Relaxed structures: CaZrIr2

Biaxial strain was applied to CaZrIr2 in the (001) plane. Positive strain is tensile. The atoms and the rest of the lattice relaxed, so that the only stress is the imposed one.

CaZrIr2 (P4/mmm), relaxed in optB86b-vdW (VASP):
{"group": "P4/mmm", "cell": {"a": 3.236, "c": 7.146}, "sites": [["Ca", "1a", 0, 0, 0], ["Ir", "2h", 0.5, 0.5, 0.2801], ["Zr", "1b", 0, 0, 0.5]]}

CaZrIr2 (P4/mmm), relaxed in SOGGA (VASP):
{"group": "P4/mmm", "cell": {"a": 3.204, "c": 7.11}, "sites": [["Ca", "1a", 0, 0, 0], ["Ir", "2h", 0.5, 0.5, 0.281], ["Zr", "1b", 0, 0, 0.5]]}

CaZrIr2 (P4/mmm), relaxed in HSE06 (our DFT code):
{"group": "P4/mmm", "cell": {"a": 3.223, "c": 7.207}, "sites": [["Ca", "1a", 0, 0, 0], ["Ir", "2h", 0.5, 0.5, 0.2835], ["Zr", "1b", 0, 0, 0.5]]}

CaZrIr2 (P4/mmm), -1.5% biaxial strain in the (001) plane, relaxed in r2SCAN (our DFT code):
{"group": "P4/mmm", "cell": {"a": 3.192, "c": 7.256}, "sites": [["Ca", "1a", 0, 0, 0], ["Ir", "2h", 0.5, 0.5, 0.2811], ["Zr", "1b", 0, 0, 0.5]]}

CaZrIr2 (P4/mmm), -1.5% biaxial strain in the (001) plane, relaxed in PBEsol (our DFT code):
{"group": "P4/mmm", "cell": {"a": 3.166, "c": 7.212}, "sites": [["Ca", "1a", 0, 0, 0], ["Ir", "2h", 0.5, 0.5, 0.2803], ["Zr", "1b", 0, 0, 0.5]]}

CaZrIr2 (P4/mmm), -1.5% biaxial strain in the (001) plane, relaxed in SOGGA (VASP):
{"group": "P4/mmm", "cell": {"a": 3.156, "c": 7.204}, "sites": [["Ca", "1a", 0, 0, 0], ["Ir", "2h", 0.5, 0.5, 0.2801], ["Zr", "1b", 0, 0, 0.5]]}

CaZrIr2 (P4/mmm), -1.5% biaxial strain in the (001) plane, relaxed in r2SCAN+SOC (our DFT code):
{"group": "P4/mmm", "cell": {"a": 3.188, "c": 7.273}, "sites": [["Ca", "1a", 0, 0, 0], ["Ir", "2h", 0.5, 0.5, 0.2808], ["Zr", "1b", 0, 0, 0.5]]}

CaZrIr2 (P4/mmm), -1.5% biaxial strain in the (001) plane, relaxed in HSE06 (our DFT code):
{"group": "P4/mmm", "cell": {"a": 3.175, "c": 7.281}, "sites": [["Ca", "1a", 0, 0, 0], ["Ir", "2h", 0.5, 0.5, 0.2822], ["Zr", "1b", 0, 0, 0.5]]}

CaZrIr2 (P4/mmm), -3% biaxial strain in the (001) plane, relaxed in r2SCAN (our DFT code):
{"group": "P4/mmm", "cell": {"a": 3.143, "c": 7.37}, "sites": [["Ca", "1a", 0, 0, 0], ["Ir", "2h", 0.5, 0.5, 0.2804], ["Zr", "1b", 0, 0, 0.5]]}

CaZrIr2 (P4/mmm), -3% biaxial strain in the (001) plane, relaxed in PBEsol (our DFT code):
{"group": "P4/mmm", "cell": {"a": 3.117, "c": 7.332}, "sites": [["Ca", "1a", 0, 0, 0], ["Ir", "2h", 0.5, 0.5, 0.2796], ["Zr", "1b", 0, 0, 0.5]]}

CaZrIr2 (P4/mmm), -3% biaxial strain in the (001) plane, relaxed in SOGGA (VASP):
{"group": "P4/mmm", "cell": {"a": 3.107, "c": 7.326}, "sites": [["Ca", "1a", 0, 0, 0], ["Ir", "2h", 0.5, 0.5, 0.2794], ["Zr", "1b", 0, 0, 0.5]]}

CaZrIr2 (P4/mmm), -3% biaxial strain in the (001) plane, relaxed in r2SCAN+SOC (our DFT code):
{"group": "P4/mmm", "cell": {"a": 3.14, "c": 7.391}, "sites": [["Ca", "1a", 0, 0, 0], ["Ir", "2h", 0.5, 0.5, 0.2801], ["Zr", "1b", 0, 0, 0.5]]}

CaZrIr2 (P4/mmm), -3% biaxial strain in the (001) plane, relaxed in HSE06 (our DFT code):
{"group": "P4/mmm", "cell": {"a": 3.126, "c": 7.372}, "sites": [["Ca", "1a", 0, 0, 0], ["Ir", "2h", 0.5, 0.5, 0.2811], ["Zr", "1b", 0, 0, 0.5]]}

CaZrIr2 (P4/mmm), -4.5% biaxial strain in the (001) plane, relaxed in r2SCAN (our DFT code):
{"group": "P4/mmm", "cell": {"a": 3.095, "c": 7.479}, "sites": [["Ca", "1a", 0, 0, 0], ["Ir", "2h", 0.5, 0.5, 0.2793], ["Zr", "1b", 0, 0, 0.5]]}

CaZrIr2 (P4/mmm), -4.5% biaxial strain in the (001) plane, relaxed in PBEsol (our DFT code):
{"group": "P4/mmm", "cell": {"a": 3.069, "c": 7.448}, "sites": [["Ca", "1a", 0, 0, 0], ["Ir", "2h", 0.5, 0.5, 0.2783], ["Zr", "1b", 0, 0, 0.5]]}

CaZrIr2 (P4/mmm), -4.5% biaxial strain in the (001) plane, relaxed in optB86b-vdW (VASP):
{"group": "P4/mmm", "cell": {"a": 3.09, "c": 7.469}, "sites": [["Ca", "1a", 0, 0, 0], ["Ir", "2h", 0.5, 0.5, 0.2776], ["Zr", "1b", 0, 0, 0.5]]}

CaZrIr2 (P4/mmm), -4.5% biaxial strain in the (001) plane, relaxed in SOGGA (VASP):
{"group": "P4/mmm", "cell": {"a": 3.059, "c": 7.441}, "sites": [["Ca", "1a", 0, 0, 0], ["Ir", "2h", 0.5, 0.5, 0.2782], ["Zr", "1b", 0, 0, 0.5]]}

CaZrIr2 (P4/mmm), -4.5% biaxial strain in the (001) plane, relaxed in r2SCAN+SOC (our DFT code):
{"group": "P4/mmm", "cell": {"a": 3.091, "c": 7.508}, "sites": [["Ca", "1a", 0, 0, 0], ["Ir", "2h", 0.5, 0.5, 0.279], ["Zr", "1b", 0, 0, 0.5]]}

CaZrIr2 (P4/mmm), -4.5% biaxial strain in the (001) plane, relaxed in HSE06 (our DFT code):
{"group": "P4/mmm", "cell": {"a": 3.078, "c": 7.503}, "sites": [["Ca", "1a", 0, 0, 0], ["Ir", "2h", 0.5, 0.5, 0.2805], ["Zr", "1b", 0, 0, 0.5]]}

CaZrIr2 (P4/mmm), -4.5% biaxial strain in the (001) plane, other dimensions held, relaxed in r2SCAN (our DFT code):
{"group": "P4/mmm", "cell": {"a": 3.095, "c": 7.167}, "sites": [["Ca", "1a", 0, 0, 0], ["Ir", "2h", 0.5, 0.5, 0.2749], ["Zr", "1b", 0, 0, 0.5]]}

CaZrIr2 (P4/mmm), -4.5% biaxial strain in the (001) plane, other dimensions held, relaxed in PBEsol (our DFT code):
{"group": "P4/mmm", "cell": {"a": 3.069, "c": 7.118}, "sites": [["Ca", "1a", 0, 0, 0], ["Ir", "2h", 0.5, 0.5, 0.2736], ["Zr", "1b", 0, 0, 0.5]]}

CaZrIr2 (P4/mmm), -4.5% biaxial strain in the (001) plane, other dimensions held, relaxed in SOGGA (VASP):
{"group": "P4/mmm", "cell": {"a": 3.059, "c": 7.11}, "sites": [["Ca", "1a", 0, 0, 0], ["Ir", "2h", 0.5, 0.5, 0.2734], ["Zr", "1b", 0, 0, 0.5]]}

CaZrIr2 (P4/mmm), -4.5% biaxial strain in the (001) plane, other dimensions held, relaxed in r2SCAN+SOC (our DFT code):
{"group": "P4/mmm", "cell": {"a": 3.091, "c": 7.188}, "sites": [["Ca", "1a", 0, 0, 0], ["Ir", "2h", 0.5, 0.5, 0.2747], ["Zr", "1b", 0, 0, 0.5]]}

CaZrIr2 (P4/mmm), -4.5% biaxial strain in the (001) plane, other dimensions held, relaxed in HSE06 (our DFT code):
{"group": "P4/mmm", "cell": {"a": 3.078, "c": 7.207}, "sites": [["Ca", "1a", 0, 0, 0], ["Ir", "2h", 0.5, 0.5, 0.2761], ["Zr", "1b", 0, 0, 0.5]]}
